Magnetic moments of Cu6MnO8 (Fm-3m)

The starting structure is Materials Project mp-754068.

VASP relaxed the atoms and the lattice in PBE+U, with PBE PAW potentials (O, Mn_pv, Cu), a 520 eV cutoff, Gaussian smearing of 0.05 eV, U = 3.9 eV on Mn d and 4×4×4 k-points along the computed cell's own vectors. r2SCAN was run once at that geometry, with no U, from the same starting spins. The spins are collinear and spin–orbit coupling is left out, so no moment has an orbital part. An atom's moment is the part within a sphere round it, so the atoms' moments needn't add up to the cell's. In a test, such moments on V to Ni lay typically 0.2 to 0.4 μB from measured ordered moments.

Computing times, on virtual CPUs of a shared server
Method | k-points | Work | Runs | Total CPU time
PBE+U (VASP) | 4×4×4 | 1 cell of 15 atoms, relaxed | 3 | 33 min
r2SCAN (VASP) | 4×4×4 | 1 cell of 15 atoms, fixed geometry | 1 | 28 min
A total includes any relaxation, mostly from another method's geometry, and further runs for band edges, spin states, other properties or references, whose cells and meshes can differ.

In a metal, r2SCAN tends to overstate moments. The PBE+U formation energy is against the pure elements, each relaxed by the same method but with no U on Mn. It includes the fitted corrections of Wang et al. (2021) that the Materials Project uses: −0.687 eV for each O and −1.668 eV for each Mn. In a test on known compounds, such values lay typically 0.05 eV per atom from measured enthalpies, and over 0.18 in one case of ten. It doesn't show whether the crystal is stable against other compounds.

The crystal is cubic (Fm-3m). Its 15-atom cell in POSCAR format:
Cu6MnO8
1.0
0 4.5895 4.5895
4.5895 0 4.5895
4.5895 4.5895 0
O Mn Cu
8 1 6
Direct
0.5781 0.1406 0.1406
0.1406 0.1406 0.1406
0.1406 0.5781 0.1406
0.1406 0.1406 0.5781
0.8594 0.4219 0.8594
0.8594 0.8594 0.4219
0.8594 0.8594 0.8594
0.4219 0.8594 0.8594
0 0 0
0.5 0 0
0.5 0.5 0
0.5 0 0.5
0 0.5 0
0 0 0.5
0 0.5 0.5

Spin moments in μB, in the same order of atoms:
PBE+U: −0.10 −0.10 −0.10 −0.10 −0.10 −0.10 −0.10 −0.10 4.39 −0.15 −0.15 −0.15 −0.15 −0.15 −0.15
r2SCAN: −0.14 −0.14 −0.14 −0.14 −0.14 −0.14 −0.14 −0.14 4.16 −0.32 −0.32 −0.32 −0.32 −0.32 −0.32

Net spin moment of the 15-atom cell: PBE+U gives 2.72 μB, r2SCAN gives 1.33 μB
Formation energy: PBE+U gives −1.113 eV/atom
Volume: PBE+U gives 12.89 Å³ per atom

In PBE+U the state given has parallel spins, and no gap or one of under 0.1 eV. Its spins started with sizes of 5 μB on Mn and 1 μB on Cu. The crystal was relaxed from a start with parallel spins. No other order was tried, so the true one is left open. The relaxation kept the symmetry of the atoms and their starting spins. Any distortions of under 0.02 Å were then averaged out. r2SCAN reached another spin state than PBE+U did.